In2B3As2Sb3 (R3m)

In2B3As2Sb3 was derived from In2Ga3As2Sb3 (R3m; itself made from GaSb by substitution) by replacing Ga by B.

How was it computed?
We optimised the atoms and lattice with plane-wave r2SCAN, keeping the symmetry. For comparison we relaxed it with PBEsol and the machine-learned potential SevenNet-0.

Computing times, on virtual CPUs of a shared AMD EPYC server
Method | k-points | One run
r2SCAN | 9×9×9 | 3.3 min on 1 CPU
PBEsol | 9×9×9 | 2.1 min on 1 CPU
r2SCAN+SOC | 9×9×9 | 96 s on 4 CPUs
HSE06 | 9×9×9 | 80 s on 16 CPUs
SevenNet-0 | n/a | under 1 s on 1 CPU
One run is the wall time to compute the 10-atom cell from scratch, at fixed geometry with those k-points, plus any analysis of its bands, orbitals and charges, which differs between methods.

An atom moved by 1.5 Å as the cell relaxed, so its bonds may not be those that it was built with. The cell's proportions changed by 31% as it relaxed. A machine-learned potential finds that this structure, once disturbed, distorts and gains at least 41 meV per atom. The density of states is a broadened average over interpolated bands, and can be 20% or more from the value at the Fermi level itself.

Where are the atoms?
The crystal is trigonal, R3m (No. 160, hexagonal axes), with a = 3.612 Å, c = 58.253 Å. Its sites are B 3a (0, 0, 0.5812), 3a (0, 0, 0.1949), 3a (0, 0, 0.8148); As 3a (0, 0, 0.8504), 3a (0, 0, 0.0595); In 3a (0, 0, 0.0079), 3a (0, 0, 0.4193); Sb 3a (0, 0, 0.6199), 3a (0, 0, 0.2342), 3a (0, 0, 0.4678).

What does the calculation predict?
Formation energy (eV/atom): r2SCAN gives 0.231, PBEsol gives 0.281, SevenNet-0 gives 0.232
Volume per atom (Å³): r2SCAN gives 21.94, PBEsol gives 21.23, SevenNet-0 gives 21.55
Density of states at E_F (states/eV per atom): r2SCAN gives 0.17, PBEsol gives 0.20
Highest phonon at Γ (cm⁻¹): r2SCAN gives 645, PBEsol gives 646, SevenNet-0 gives 604

It has no band gap in r2SCAN, and the states at the Fermi level are mainly In p, As p and Sb p. It has none in HSE06 either.

What is known of its stability?
At 0 K, r2SCAN finds no imaginary vibration at the zone centre, though SevenNet-0 finds a vibration that is very soft or unstable. In r2SCAN it is unstable against its elements.